Relaxed structures: TaNbC2

The amount of O in TaNbC2 was varied, by putting it in place of one C atom (site 2 of 8) in cells of 48 and 16 atoms. In each cell the atoms and the lattice relaxed.

O substituting for C (site 2 of 8) in TaNbC2 (R3m), 4.17% O, relaxed in r2SCAN:
48
Lattice="-0.0006 5.487 -0.0004 4.7516 -2.7441 -0.0004 -1.5811 -0.9128 -20.6738" pbc="T T T"
Ta 3.171 1.831 -20.584
C -0.012 -0.007 -19.367
C 3.168 0.019 -19.368
C 1.601 2.734 -19.368
Ta 3.169 -1.668 -18.14
Ta 1.446 0.835 -18.137
Ta 0.14 3.579 -18.14
C 1.586 -0.914 -16.801
C 0.001 1.83 -16.801
O 3.169 1.83 -16.841
Ta 3.17 -0.162 -15.458
Ta 0.145 0.084 -15.46
Ta 1.445 2.827 -15.458
C 3.171 -1.849 -14.261
C 1.602 0.925 -14.261
C -0.016 3.671 -14.261
Nb 3.167 1.828 -13.023
Nb 1.586 -0.911 -12.858
Nb 0.004 1.83 -12.858
C -0.004 -0.002 -11.625
C 3.169 0.008 -11.628
C 1.591 2.741 -11.628
Nb 3.167 -1.84 -10.329
Nb 1.597 0.922 -10.325
Nb -0.01 3.662 -10.329
C 1.585 -0.914 -9.046
C 0.001 1.83 -9.046
C 3.17 1.83 -9.035
Nb 0.007 0.004 -7.75
Nb 3.169 -0.007 -7.747
Nb 1.579 2.748 -7.747
C 3.168 -1.829 -6.432
C 1.585 0.915 -6.432
C 0 3.659 -6.432
Ta 1.586 -0.915 -5.166
Ta 0 1.831 -5.166
Ta 3.167 1.828 -5.167
C -0.001 0 -3.903
C 3.168 0.001 -3.891
C 1.585 2.743 -3.891
Nb 3.186 -1.838 -2.578
Nb 1.563 0.903 -2.581
Nb 0.001 3.678 -2.578
C 1.577 -0.911 -1.268
C 0 1.822 -1.268
C 3.173 1.832 -1.271
Ta 3.167 0 -0.075
Ta 1.583 2.742 -0.075

O substituting for C (site 2 of 8) in TaNbC2 (R3m), 4.17% O, relaxed in PBEsol:
48
Lattice="-0.0006 5.4524 -0.0004 4.7216 -2.7267 -0.0004 -1.571 -0.907 -20.545" pbc="T T T"
Ta 3.152 1.82 -20.479
C -0.012 -0.007 -19.251
C 3.149 0.02 -19.252
C 1.592 2.717 -19.252
Ta 3.15 -1.671 -18.024
Ta 1.449 0.837 -18.021
Ta 0.127 3.563 -18.024
C 1.576 -0.908 -16.693
C 0.002 1.819 -16.693
O 3.149 1.818 -16.725
Ta 3.15 -0.145 -15.36
Ta 0.13 0.075 -15.363
Ta 1.449 2.801 -15.36
C 3.151 -1.837 -14.158
C 1.591 0.918 -14.158
C -0.015 3.647 -14.158
Nb 3.147 1.817 -12.917
Nb 1.576 -0.908 -12.79
Nb 0.002 1.819 -12.79
C 3.149 0.009 -11.553
C 1.582 2.723 -11.553
C -0.005 -0.003 -11.55
Nb 3.147 -1.823 -10.264
Nb 1.583 0.914 -10.263
Nb -0.006 3.637 -10.264
C 1.574 -0.908 -8.99
C 0.001 1.818 -8.99
C 3.15 1.819 -8.981
Nb 0.006 0.004 -7.704
Nb 3.148 -0.004 -7.701
Nb 1.57 2.728 -7.701
C 3.149 -1.819 -6.4
C 1.575 0.909 -6.401
C -0.001 3.637 -6.4
Ta 1.577 -0.91 -5.137
Ta 0.001 1.82 -5.137
Ta 3.145 1.816 -5.135
C -0.001 0 -3.874
C 3.148 0.001 -3.865
C 1.575 2.726 -3.865
Nb 3.158 -1.82 -2.568
Nb 1.562 0.902 -2.569
Nb 0.003 3.644 -2.568
C 1.567 -0.905 -1.269
C 0 1.809 -1.269
C 3.154 1.821 -1.272
Ta 3.147 0 -0.058
Ta 1.573 2.726 -0.058

O substituting for C (site 2 of 8) in TaNbC2 (R3m), 4.17% O, relaxed in HSE06:
48
Lattice="-0.0007 5.4623 -0.0006 4.7301 -2.7317 -0.0006 -1.5728 -0.9081 -20.5747" pbc="T T T"
Ta 3.158 1.823 -20.495
C -0.009 -0.005 -19.276
C 3.154 0.018 -19.277
C 1.593 2.723 -19.277
Ta 3.155 -1.664 -18.049
Ta 1.442 0.833 -18.044
Ta 0.137 3.564 -18.049
O 3.156 1.822 -16.757
C 1.58 -0.91 -16.713
C 0.002 1.823 -16.713
Ta 3.157 -0.156 -15.376
Ta 0.142 0.082 -15.38
Ta 1.443 2.812 -15.376
C 3.158 -1.839 -14.177
C 1.595 0.921 -14.178
C -0.014 3.655 -14.177
Nb 3.153 1.82 -12.945
Nb 1.58 -0.904 -12.791
Nb 0.007 1.82 -12.791
C -0.006 -0.003 -11.562
C 3.156 0.01 -11.567
C 1.587 2.728 -11.567
Nb 3.153 -1.83 -10.281
Nb 1.589 0.918 -10.274
Nb -0.008 3.646 -10.281
C 1.578 -0.91 -9.006
C 0.001 1.822 -9.006
C 3.156 1.822 -8.993
Nb 0.007 0.004 -7.719
Nb 3.155 -0.007 -7.713
Nb 1.572 2.736 -7.713
C 3.154 -1.821 -6.413
C 1.578 0.911 -6.413
C 0 3.642 -6.413
Ta 3.154 1.821 -5.15
Ta 1.578 -0.91 -5.149
Ta 0.001 1.821 -5.149
C -0.001 0 -3.886
C 3.154 0 -3.871
C 1.577 2.731 -3.871
Nb 3.174 -1.832 -2.568
Nb 1.554 0.897 -2.571
Nb 0.001 3.665 -2.568
C 1.569 -0.906 -1.274
C -0.001 1.812 -1.274
C 3.16 1.825 -1.278
Ta 3.152 0.001 -0.08
Ta 1.577 2.729 -0.08

O substituting for C (site 2 of 8) in TaNbC2 (R3m), 12.5% O, relaxed in r2SCAN:
16
Lattice="1.5777 2.7327 0 -1.5777 2.7327 0 0 -1.8218 20.9029" pbc="T T T"
C 0 3.644 1.257
Ta 0 1.822 2.375
O 0 0 3.898
Ta 0 3.644 5.466
C 0 1.822 6.539
Nb 0 0 7.866
C 0 3.644 9.194
Nb 0 1.822 10.524
C 0 0 11.78
Nb 0 3.644 13.061
C 0 1.822 14.4
Ta 0 0 15.688
C 0 3.644 16.948
Nb 0 1.822 18.229
C 0 0 19.571
Ta 0 3.644 20.878

O substituting for C (site 2 of 8) in TaNbC2 (R3m), 12.5% O, relaxed in PBEsol:
16
Lattice="1.5677 2.7153 0 -1.5677 2.7153 0 0 -1.8102 20.7829" pbc="T T T"
C 0 3.62 1.243
Ta 0 1.81 2.378
O 0 0 3.883
Ta 0 3.62 5.423
C 0 1.81 6.522
Nb 0 0 7.828
C 0 3.62 9.143
Nb 0 1.81 10.462
C 0 0 11.712
Nb 0 3.62 12.986
C 0 1.81 14.309
Ta 0 0 15.593
C 0 3.62 16.85
Nb 0 1.81 18.123
C 0 0 19.452
Ta 0 3.62 20.749

O substituting for C (site 2 of 8) in TaNbC2 (R3m), 12.5% O, relaxed in HSE06:
16
Lattice="1.5702 2.7196 0 -1.5702 2.7196 0 0 -1.8131 20.7932" pbc="T T T"
C 0 3.626 1.246
Ta 0 1.813 2.382
O 0 0 3.878
Ta 0 3.626 5.431
C 0 1.813 6.528
Nb 0 0 7.82
C 0 3.626 9.146
Nb 0 1.813 10.474
C 0 0 11.716
Nb 0 3.626 12.982
C 0 1.813 14.313
Ta 0 0 15.605
C 0 3.626 16.859
Nb 0 1.813 18.126
C 0 0 19.463
Ta 0 3.626 20.774
